Relaxed structures: AgAlMo2O8

Biaxial strain was applied to AgAlMo2O8 in the (001) plane. Positive strain is tensile. Indices refer to the conventional cell of the ordered crystal (P2). The atoms and the rest of the lattice relaxed, so that the only stress is the imposed one.

AgAlMo2O8 (P2), -1.5% biaxial strain in the (001) plane, relaxed in PBE (VASP):
{"group": "P2", "cell": {"a": 4.656, "b": 5.733, "c": 5.065, "beta": 90.64}, "sites": [["Ag", "1a", 0, 0.3251, 0], ["Al", "1b", 0, 0.669, 0.5], ["Mo", "1c", 0.5, 0.8208, 0], ["Mo", "1d", 0.5, 0.1816, 0.5], ["O", "2e", 0.239, 0.3917, 0.3887], ["O", "2e", 0.2443, 0.6434, 0.8189], ["O", "2e", 0.2537, 0.8701, 0.3167], ["O", "2e", 0.3159, 0.0965, 0.8101]]}

AgAlMo2O8 (P2), -3% biaxial strain in the (001) plane, relaxed in PBE (VASP):
{"group": "P2", "cell": {"a": 4.585, "b": 5.646, "c": 5.131, "beta": 90.92}, "sites": [["Ag", "1a", 0, 0.329, 0], ["Al", "1b", 0, 0.6663, 0.5], ["Mo", "1c", 0.5, 0.8233, 0], ["Mo", "1d", 0.5, 0.176, 0.5], ["O", "2e", 0.2373, 0.3912, 0.3893], ["O", "2e", 0.2441, 0.6416, 0.8187], ["O", "2e", 0.2532, 0.8712, 0.3184], ["O", "2e", 0.3129, 0.0987, 0.8102]]}

AgAlMo2O8 (P2), -4.5% biaxial strain in the (001) plane, relaxed in PBE (VASP):
{"group": "P2", "cell": {"a": 4.514, "b": 5.559, "c": 5.202, "beta": 91.22}, "sites": [["Ag", "1a", 0, 0.3327, 0], ["Al", "1b", 0, 0.6641, 0.5], ["Mo", "1c", 0.5, 0.8258, 0], ["Mo", "1d", 0.5, 0.1707, 0.5], ["O", "2e", 0.2355, 0.3905, 0.3894], ["O", "2e", 0.2447, 0.6397, 0.8178], ["O", "2e", 0.252, 0.8719, 0.3194], ["O", "2e", 0.3102, 0.1012, 0.8099]]}

AgAlMo2O8 (P2), -4.5% biaxial strain in the (001) plane, other dimensions held, relaxed in PBE (VASP):
{"group": "P2", "cell": {"a": 4.514, "b": 5.559, "c": 5.004, "beta": 90.35}, "sites": [["Ag", "1a", 0, 0.3307, 0], ["Al", "1b", 0, 0.6652, 0.5], ["Mo", "1c", 0.5, 0.8201, 0], ["Mo", "1d", 0.5, 0.1753, 0.5], ["O", "2e", 0.2391, 0.3955, 0.3836], ["O", "2e", 0.2434, 0.6365, 0.8153], ["O", "2e", 0.2499, 0.8769, 0.32], ["O", "2e", 0.3034, 0.0954, 0.8129]]}
